Computed properties of RuIr3Ni2Si3 (P3m1)

This crystal was built from CoPt3Ni2Si3 (P3m1; itself made from NiSi2 by substitution) by replacing Pt by Ir, then replacing Co by Ru.

r2SCAN: meta-GGA DFT (VASP), gave the structure
MACE-MPA-0: machine-learned potential, relaxed for itself

Computing times, on virtual CPUs of a shared Intel Xeon server
Method | k-points | One run
r2SCAN (VASP) | 9×9×3 | 4.1 min on 2 CPUs
rSCAN (VASP) | 9×9×3 | 7 min on 1 CPU
MACE-MPA-0 | n/a | under 1 s on 1 CPU
One run is the wall time to compute the 9-atom cell from scratch, at fixed geometry with those k-points, plus any analysis of its bands, orbitals and charges, which differs between methods.

The properties listed below are for a state with no moment on Ni. The density of states is a broadened average over interpolated bands, and can be 20% or more from the value at the Fermi level itself.

The crystal is trigonal (P3m1). Its primitive cell in POSCAR format:
RuIr3Ni2Si3
1.0
3.8512 0 0
-1.9256 3.3352 0
0 0 9.975
Si Ru Ni Ir
3 1 2 3
Direct
0.6667 0.3333 0.0138
0 0 0.3213
0 0 0.7839
0.3333 0.6667 0.6622
0 0 0.0933
0.6667 0.3333 0.2405
0.3333 0.6667 0.396
0.6667 0.3333 0.5616
0.3333 0.6667 0.9275

At 0 K, MACE-MPA-0 finds a vibration that is very soft or unstable.

Property | r2SCAN | MACE-MPA-0
Formation energy (eV/atom) | −0.190 | −0.185
Volume per atom (Å³) | 14.24 | 14.43
Bulk modulus (GPa) | n/a | 189
Density of states at E_F (states/eV per atom) | 0.65 | n/a

It has no band gap in r2SCAN, and the states at the Fermi level are mainly Ir d, Ru d and Ni d.